Relaxed structures: Ga

Biaxial strain was applied to pure Ga in the (111) plane. Positive strain is tensile. The atoms and the rest of the lattice relaxed, so that the only stress is the imposed one.

Ga (I-43d), -1% biaxial strain in the (111) plane, relaxed in r2SCAN (VASP) (doubtful):
{"group": "R3c", "cell": {"a": 8.371, "c": 5.232}, "sites": [["Ga", "18b", 0.0477, 0.2118, "7/12"]]}

Ga (I-43d), -1% biaxial strain in the (111) plane, relaxed in PBE (GPAW):
{"group": "R3c", "cell": {"a": 8.543, "c": 5.359}, "sites": [["Ga", "18b", 0.0542, 0.2144, "7/12"]]}

Ga (I-43d), -0.5% biaxial strain in the (111) plane, relaxed in r2SCAN (VASP):
{"group": "R3c", "cell": {"a": 8.413, "c": 5.208}, "sites": [["Ga", "18b", 0.0458, 0.2108, "7/12"]]}

Ga (I-43d), -0.5% biaxial strain in the (111) plane, relaxed in PBE (GPAW):
{"group": "R3c", "cell": {"a": 8.586, "c": 5.329}, "sites": [["Ga", "18b", 0.0498, 0.2124, "7/12"]]}

Ga (I-43d), +0.5% biaxial strain in the (111) plane, relaxed in r2SCAN (VASP) (doubtful):
{"group": "R3c", "cell": {"a": 8.498, "c": 5.13}, "sites": [["Ga", "18b", 0.0309, 0.2027, "7/12"]]}

Ga (I-43d), +0.5% biaxial strain in the (111) plane, relaxed in PBE (GPAW):
{"group": "R3c", "cell": {"a": 8.672, "c": 5.223}, "sites": [["Ga", "18b", 0.0286, 0.2016, "7/12"]]}

Ga (I-43d), +1% biaxial strain in the (111) plane, relaxed in r2SCAN (VASP):
{"group": "R3c", "cell": {"a": 8.54, "c": 5.093}, "sites": [["Ga", "18b", 0.0293, 0.2015, "7/12"]]}

Ga (I-43d), +1% biaxial strain in the (111) plane, relaxed in PBE (GPAW):
{"group": "R3c", "cell": {"a": 8.716, "c": 5.189}, "sites": [["Ga", "18b", 0.0273, 0.2007, "7/12"]]}

Ga (I-43d), +1% biaxial strain in the (111) plane, other dimensions held, relaxed in r2SCAN (VASP):
{"group": "R3c", "cell": {"a": 8.54, "c": 5.178}, "sites": [["Ga", "18b", 0.0368, 0.2057, "7/12"]]}

Ga (I-43d), +1% biaxial strain in the (111) plane, other dimensions held, relaxed in PBE (GPAW):
{"group": "R3c", "cell": {"a": 8.716, "c": 5.284}, "sites": [["Ga", "18b", 0.0373, 0.2059, "7/12"]]}
